Relaxed structures: Sn3Pt2S8Se2

In Sn3Pt2S8Se2, one S atom in 24 (site 5 of 8) was replaced by P, As or Sb. All runs used one cell of 45 atoms, in which the atoms and the lattice relaxed.

Sn3Pt2S8Se2 (P3m1), relaxed in rVV10:
{"group": "P3m1", "cell": {"a": 3.729, "c": 27.824}, "sites": [["Pt", "1a", 0, 0, 0.6035], ["Pt", "1a", 0, 0, 0.9883], ["S", "1b", "1/3", "2/3", 0.3578], ["S", "1b", "1/3", "2/3", 0.5608], ["S", "1b", "1/3", "2/3", 0.7419], ["S", "1b", "1/3", "2/3", 0.9448], ["S", "1c", "2/3", "1/3", 0.2554], ["S", "1c", "2/3", "1/3", 0.4652], ["S", "1c", "2/3", "1/3", 0.6462], ["S", "1c", "2/3", "1/3", 0.8494], ["Se", "1b", "1/3", "2/3", 0.1414], ["Se", "1c", "2/3", "1/3", 0.0366], ["Sn", "1a", 0, 0, 0.2015], ["Sn", "1a", 0, 0, 0.4116], ["Sn", "1a", 0, 0, 0.7957]]}

Sn3Pt2S8Se2 (P3m1), relaxed in HSE06+D3(BJ):
{"group": "P3m1", "cell": {"a": 3.609, "c": 27.27}, "sites": [["Pt", "1a", 0, 0, 0.6034], ["Pt", "1a", 0, 0, 0.9893], ["S", "1b", "1/3", "2/3", 0.3577], ["S", "1b", "1/3", "2/3", 0.5608], ["S", "1b", "1/3", "2/3", 0.7427], ["S", "1b", "1/3", "2/3", 0.9459], ["S", "1c", "2/3", "1/3", 0.254], ["S", "1c", "2/3", "1/3", 0.4645], ["S", "1c", "2/3", "1/3", 0.646], ["S", "1c", "2/3", "1/3", 0.8495], ["Se", "1b", "1/3", "2/3", 0.1409], ["Se", "1c", "2/3", "1/3", 0.0374], ["Sn", "1a", 0, 0, 0.2005], ["Sn", "1a", 0, 0, 0.4112], ["Sn", "1a", 0, 0, 0.7962]]}

P substituting for S (site 5 of 8) in Sn3Pt2S8Se2 (P3m1), 1 in 24, relaxed in r2SCAN+D3(BJ):
{"group": "P31m", "cell": {"a": 6.332, "c": 28.04}, "sites": [["P", "1a", 0, 0, 0.5594], ["Pt", "3c", 0, 0.3332, 0.5965], ["Pt", "3c", 0, 0.3333, 0.9888], ["S", "1a", 0, 0, 0.3637], ["S", "1a", 0, 0, 0.7419], ["S", "1a", 0, 0, 0.9463], ["S", "2b", "1/3", "2/3", 0.3641], ["S", "2b", "1/3", "2/3", 0.5559], ["S", "2b", "1/3", "2/3", 0.7413], ["S", "2b", "1/3", "2/3", 0.9463], ["S", "3c", 0, 0.6661, 0.8459], ["S", "3c", 0, 0.6666, 0.2563], ["S", "3c", 0, 0.6692, 0.4685], ["S", "3c", 0, 0.6785, 0.6397], ["Se", "1a", 0, 0, 0.146], ["Se", "2b", "1/3", "2/3", 0.146], ["Se", "3c", 0, 0.6666, 0.0357], ["Sn", "3c", 0, 0.3329, 0.4162], ["Sn", "3c", 0, 0.3333, 0.7937], ["Sn", "3c", 0, 0.3334, 0.2039]]}

P substituting for S (site 5 of 8) in Sn3Pt2S8Se2 (P3m1), 1 in 24, relaxed in rVV10:
{"group": "P31m", "cell": {"a": 6.482, "c": 27.462}, "sites": [["P", "1a", 0, 0, 0.5598], ["Pt", "3c", 0, 0.3324, 0.5986], ["Pt", "3c", 0, 0.3333, 0.9881], ["S", "1a", 0, 0, 0.3608], ["S", "1a", 0, 0, 0.7401], ["S", "1a", 0, 0, 0.9443], ["S", "2b", "1/3", "2/3", 0.3612], ["S", "2b", "1/3", "2/3", 0.5566], ["S", "2b", "1/3", "2/3", 0.7395], ["S", "2b", "1/3", "2/3", 0.9443], ["S", "3c", 0, 0.666, 0.8484], ["S", "3c", 0, 0.6666, 0.2576], ["S", "3c", 0, 0.6699, 0.4699], ["S", "3c", 0, 0.6774, 0.6429], ["Se", "1a", 0, 0, 0.1424], ["Se", "2b", "1/3", "2/3", 0.1424], ["Se", "3c", 0, 0.6666, 0.0368], ["Sn", "3c", 0, 0.3328, 0.4153], ["Sn", "3c", 0, 0.3333, 0.7941], ["Sn", "3c", 0, 0.3334, 0.2031]]}

As substituting for S (site 5 of 8) in Sn3Pt2S8Se2 (P3m1), 1 in 24, relaxed in r2SCAN+D3(BJ):
{"group": "P31m", "cell": {"a": 6.344, "c": 28.021}, "sites": [["As", "1a", 0, 0, 0.5548], ["Pt", "3c", 0, 0.3333, 0.9889], ["Pt", "3c", 0, 0.3378, 0.5975], ["S", "1a", 0, 0, 0.3633], ["S", "1a", 0, 0, 0.7423], ["S", "1a", 0, 0, 0.9465], ["S", "2b", "1/3", "2/3", 0.3636], ["S", "2b", "1/3", "2/3", 0.5571], ["S", "2b", "1/3", "2/3", 0.7417], ["S", "2b", "1/3", "2/3", 0.9465], ["S", "3c", 0, 0.6661, 0.8462], ["S", "3c", 0, 0.6666, 0.2561], ["S", "3c", 0, 0.6686, 0.4681], ["S", "3c", 0, 0.682, 0.6403], ["Se", "1a", 0, 0, 0.1458], ["Se", "2b", "1/3", "2/3", 0.1458], ["Se", "3c", 0, 0.6666, 0.0357], ["Sn", "3c", 0, 0.3327, 0.4156], ["Sn", "3c", 0, 0.3334, 0.2037], ["Sn", "3c", 0, 0.3334, 0.794]]}

As substituting for S (site 5 of 8) in Sn3Pt2S8Se2 (P3m1), 1 in 24, relaxed in rVV10:
{"group": "P31m", "cell": {"a": 6.499, "c": 27.403}, "sites": [["As", "1a", 0, 0, 0.5553], ["Pt", "3c", 0, 0.3333, 0.9878], ["Pt", "3c", 0, 0.3373, 0.6005], ["S", "1a", 0, 0, 0.3603], ["S", "1a", 0, 0, 0.7404], ["S", "1a", 0, 0, 0.9441], ["S", "2b", "1/3", "2/3", 0.3606], ["S", "2b", "1/3", "2/3", 0.5587], ["S", "2b", "1/3", "2/3", 0.7398], ["S", "2b", "1/3", "2/3", 0.9441], ["S", "3c", 0, 0.6661, 0.8487], ["S", "3c", 0, 0.6666, 0.2571], ["S", "3c", 0, 0.6692, 0.4696], ["S", "3c", 0, 0.6814, 0.6443], ["Se", "1a", 0, 0, 0.1418], ["Se", "2b", "1/3", "2/3", 0.1418], ["Se", "3c", 0, 0.6666, 0.0364], ["Sn", "3c", 0, 0.3326, 0.4147], ["Sn", "3c", 0, 0.3334, 0.2026], ["Sn", "3c", 0, 0.3336, 0.7944]]}

Sb substituting for S (site 5 of 8) in Sn3Pt2S8Se2 (P3m1), 1 in 24, relaxed in r2SCAN+D3(BJ):
{"group": "P31m", "cell": {"a": 6.365, "c": 28.023}, "sites": [["Pt", "3c", 0, 0.3333, 0.989], ["Pt", "3c", 0, 0.343, 0.5991], ["S", "1a", 0, 0, 0.3625], ["S", "1a", 0, 0, 0.7436], ["S", "1a", 0, 0, 0.9468], ["S", "2b", "1/3", "2/3", 0.3625], ["S", "2b", "1/3", "2/3", 0.5588], ["S", "2b", "1/3", "2/3", 0.7428], ["S", "2b", "1/3", "2/3", 0.9468], ["S", "3c", 0, 0.6659, 0.8471], ["S", "3c", 0, 0.6667, 0.2551], ["S", "3c", 0, 0.6677, 0.4672], ["S", "3c", 0, 0.6875, 0.6418], ["Sb", "1a", 0, 0, 0.549], ["Se", "1a", 0, 0, 0.1451], ["Se", "2b", "1/3", "2/3", 0.1451], ["Se", "3c", 0, 0.6666, 0.0355], ["Sn", "3c", 0, 0.3326, 0.4143], ["Sn", "3c", 0, 0.3333, 0.2028], ["Sn", "3c", 0, 0.3335, 0.7951]]}

Sb substituting for S (site 5 of 8) in Sn3Pt2S8Se2 (P3m1), 1 in 24, relaxed in rVV10:
{"group": "P31m", "cell": {"a": 6.519, "c": 27.409}, "sites": [["Pt", "3c", 0, 0.3333, 0.9876], ["Pt", "3c", 0, 0.3423, 0.6031], ["S", "1a", 0, 0, 0.3589], ["S", "1a", 0, 0, 0.7419], ["S", "1a", 0, 0, 0.9442], ["S", "2b", "1/3", "2/3", 0.3587], ["S", "2b", "1/3", "2/3", 0.5612], ["S", "2b", "1/3", "2/3", 0.7414], ["S", "2b", "1/3", "2/3", 0.9442], ["S", "3c", 0, 0.666, 0.8499], ["S", "3c", 0, "2/3", 0.2559], ["S", "3c", 0, 0.6679, 0.4683], ["S", "3c", 0, 0.6861, 0.6467], ["Sb", "1a", 0, 0, 0.5498], ["Se", "1a", 0, 0, 0.1407], ["Se", "2b", "1/3", "2/3", 0.1407], ["Se", "3c", 0, 0.6666, 0.036], ["Sn", "3c", 0, 0.3326, 0.4127], ["Sn", "3c", 0, 0.3333, 0.2014], ["Sn", "3c", 0, 0.3337, 0.7957]]}
